Relaxed structures: H3AlO3

Biaxial strain was applied to H3AlO3 in the (100) plane. Positive strain is tensile. The atoms and the rest of the lattice relaxed, so that the only stress is the imposed one.

H3AlO3 (P21/c), relaxed in PBE+D3(BJ) (VASP):
{"group": "P2_1/c", "cell": {"a": 4.733, "b": 8.659, "c": 5.063, "beta": 103.88}, "sites": [["Al", "4e", 0.0316, 0.6658, 0.0485], ["H", "4e", 0.2101, 0.0443, 0.8728], ["H", "4e", 0.3876, 0.1833, 0.2203], ["H", "4e", 0.3995, 0.6164, 0.7742], ["O", "4e", 0.1763, 0.1678, 0.1702], ["O", "4e", 0.2278, 0.0198, 0.6868], ["O", "4e", 0.267, 0.6983, 0.8042]]}

H3AlO3 (P21/c), -1% biaxial strain in the (100) plane, relaxed in PBE+D3(BJ) (VASP):
{"group": "P2_1/c", "cell": {"a": 4.738, "b": 8.572, "c": 5.013, "beta": 103.95}, "sites": [["Al", "4e", 0.0322, 0.6655, 0.0485], ["H", "4e", 0.2109, 0.0454, 0.8773], ["H", "4e", 0.3878, 0.1844, 0.2228], ["H", "4e", 0.3999, 0.6143, 0.7731], ["O", "4e", 0.1772, 0.1666, 0.1701], ["O", "4e", 0.2289, 0.0202, 0.6894], ["O", "4e", 0.2679, 0.6972, 0.8036]]}

H3AlO3 (P21/c), -2% biaxial strain in the (100) plane, relaxed in PBE+D3(BJ) (VASP):
{"group": "P2_1/c", "cell": {"a": 4.747, "b": 8.485, "c": 4.962, "beta": 104.09}, "sites": [["Al", "4e", 0.0329, 0.6653, 0.048], ["H", "4e", 0.212, 0.0461, 0.8821], ["H", "4e", 0.3877, 0.1855, 0.2266], ["H", "4e", 0.4004, 0.6121, 0.7719], ["O", "4e", 0.1779, 0.1655, 0.171], ["O", "4e", 0.2301, 0.0204, 0.6922], ["O", "4e", 0.2686, 0.6959, 0.8026]]}

H3AlO3 (P21/c), -3% biaxial strain in the (100) plane, relaxed in PBE+D3(BJ) (VASP):
{"group": "P2_1/c", "cell": {"a": 4.76, "b": 8.399, "c": 4.912, "beta": 104.35}, "sites": [["Al", "4e", 0.0337, 0.6651, 0.047], ["H", "4e", 0.2134, 0.0466, 0.8875], ["H", "4e", 0.3873, 0.1865, 0.2321], ["H", "4e", 0.4009, 0.6099, 0.7706], ["O", "4e", 0.1786, 0.1646, 0.1729], ["O", "4e", 0.2315, 0.0206, 0.6955], ["O", "4e", 0.2692, 0.6943, 0.8015]]}

H3AlO3 (P21/c), -3% biaxial strain in the (100) plane, other dimensions held, relaxed in PBE+D3(BJ) (VASP):
{"group": "P2_1/c", "cell": {"a": 4.725, "b": 8.399, "c": 4.912, "beta": 103.47}, "sites": [["Al", "4e", 0.0327, 0.6653, 0.0465], ["H", "4e", 0.2115, 0.0463, 0.8851], ["H", "4e", 0.3903, 0.187, 0.2251], ["H", "4e", 0.4023, 0.6093, 0.7687], ["O", "4e", 0.1806, 0.1647, 0.1706], ["O", "4e", 0.2312, 0.0201, 0.6933], ["O", "4e", 0.269, 0.6942, 0.7977]]}
